Computed properties of CaPb2Cl6 (C2/m)

CaPb2Cl6 was built from CaPb2Br6 (C2/m) by replacing Br by Cl.

We optimised the atoms and lattice with plane-wave r2SCAN+rVV10 in our DFT code, keeping the symmetry. We then ran the hybrid HSE06 (VASP) and TASK (VASP) on the result. For comparison we relaxed it with rVV10 (our DFT code).

Computing times, on virtual CPUs of a shared AMD EPYC server
Method | k-points | One run
r2SCAN+rVV10 (our DFT code) | 6×3×6 | 68 s on 1 CPU
rVV10 (our DFT code) | 6×3×6 | 46 s on 1 CPU
r2SCAN (VASP) | 6×3×6 | not given
TASK (VASP) | 6×3×6 | not given
r2SCAN50 (VASP) | 3×2×3 | not given
HSE06 (VASP) | 3×2×3 | not given
One run is the wall time to compute the 9-atom cell from scratch, at fixed geometry with those k-points, plus any analysis of its bands, orbitals and charges, which differs between methods.

Spin-orbit coupling is left out of the properties listed below, though the crystal holds Pb. TASK is a meta-GGA for band gaps, whose exchange depends strongly on the kinetic energy density, with LDA correlation.

Property | r2SCAN+rVV10 | HSE06 | rVV10 | TASK
Band gap (eV) | 4.23 | 4.88 | 3.62 | 5.58
Formation energy (eV/atom) | −1.874 | n/a | −1.782 | n/a
Volume per atom (Å³) | 28.97 | n/a | 29.33 | n/a
Bulk modulus (GPa) | n/a | n/a | 23 | n/a
Harmonic-mean electron mass (m_e) | 0.656 | n/a | 0.653 | n/a
Harmonic-mean hole mass (m_e) | 2.15 | n/a | 2.62 | 2.81

In r2SCAN+rVV10 the gap is indirect; the valence edge is mainly Cl p; the conduction edge is mainly Pb p. r2SCAN50 typically makes a semiconductor's gap 2.2 eV too wide. The hybrid r2SCAN50 in the program VASP disagrees on the band gap, giving 7.38 eV.

At 0 K, r2SCAN+rVV10 finds no imaginary vibration at the zone centre.

The crystal is monoclinic (C2/m). Its primitive cell in POSCAR format:
CaPb2Cl6
1.0
0 4.2426 0
-0.4685 0 7.4333
8.2138 -2.1213 0.8476
Ca Cl Pb
1 6 2
Direct
0 0 0
0.1637 0.9991 0.3275
0.8363 0.0009 0.6725
0.1561 0.5219 0.3122
0.8439 0.4781 0.6878
0.4857 0.7628 0.9714
0.5143 0.2372 0.0286
0.314 0.7239 0.6279
0.686 0.2761 0.3721

Ca has 6 Cl at 2.70 to 2.78 Å; Pb has 7 Cl at 2.83 to 3.15 Å.